Orthorhombic BaSrCu2Si4 from first principles

BaSrCu2Si4 was derived from BaCuSn2 (Cmcm) by replacing Sn by Si, then making a 1 + 1 superlattice of Ba and Sr (001) planes.

How was it computed?
The geometry is from r2SCAN (our DFT code, 500 eV cutoff) under symmetry constraints. Values from the hybrid HSE06 (our DFT code), PBEsol (our DFT code) and the machine-learned potential MACE-MPA-0 follow a separate relaxation.

Computing times, on virtual CPUs of a shared AMD EPYC server
Method | k-points | One run
r2SCAN (our DFT code) | 9×8×8 | 2.4 min on 1 CPU
r2SCAN (GPAW) | 9×8×8 | not given
PBEsol (our DFT code) | 9×8×8 | 82 s on 1 CPU
SCAN+rVV10 (VASP) | 9×8×8 | not given
r2SCAN+D4 (our DFT code) | 9×8×8 | 87 s on 1 CPU
HSE06 (our DFT code) | 9×8×8 | 76 s on 12 CPUs
MACE-MPA-0 | n/a | under 1 s on 1 CPU
One run is the wall time to compute the 8-atom cell from scratch, at fixed geometry with those k-points, plus any analysis of its bands, orbitals and charges, which differs between methods.

HSE06 tends to make a metal's bands too wide and its moments too large, so a GGA is often nearer to measurement. The density of states is a broadened average over interpolated bands, and can be 20% or more from the value at the Fermi level itself.

Where are the atoms?
The crystal is orthorhombic (Amm2). Its primitive cell in extended XYZ format, in Å:
8
Lattice="0 0 -4.0965 1.1094 -4.3064 0 -8.0575 -4.3718 0" pbc="T T T"
Cu -4.38 -5.721 -3.072
Cu -2.503 -2.941 -1.024
Si -6.94 -6.38 -3.072
Si -0.156 -2.336 -1.024
Si -3.7 -3.249 -3.072
Si -3.158 -5.406 -1.024
Sr -0.749 -4.785 -3.072
Ba -6.206 -3.895 -1.024

What is known of its stability?
At 0 K, MACE-MPA-0 finds it unstable, with imaginary vibration at the zone centre (down to 77i cm⁻¹).

What does the calculation predict?
Method | Formation energy (eV/atom) | Volume per atom (Å³) | Density of states within 0.4 eV of E_F (states/eV per atom)
r2SCAN | −0.326 | 20.25 | 0.36
HSE06 | −0.277 | 20.28 | 0.29
PBEsol | −0.366 | 19.55 | 0.39
MACE-MPA-0 | −0.307 | 20.39 | n/a

It has no band gap in r2SCAN. It has none in HSE06 either.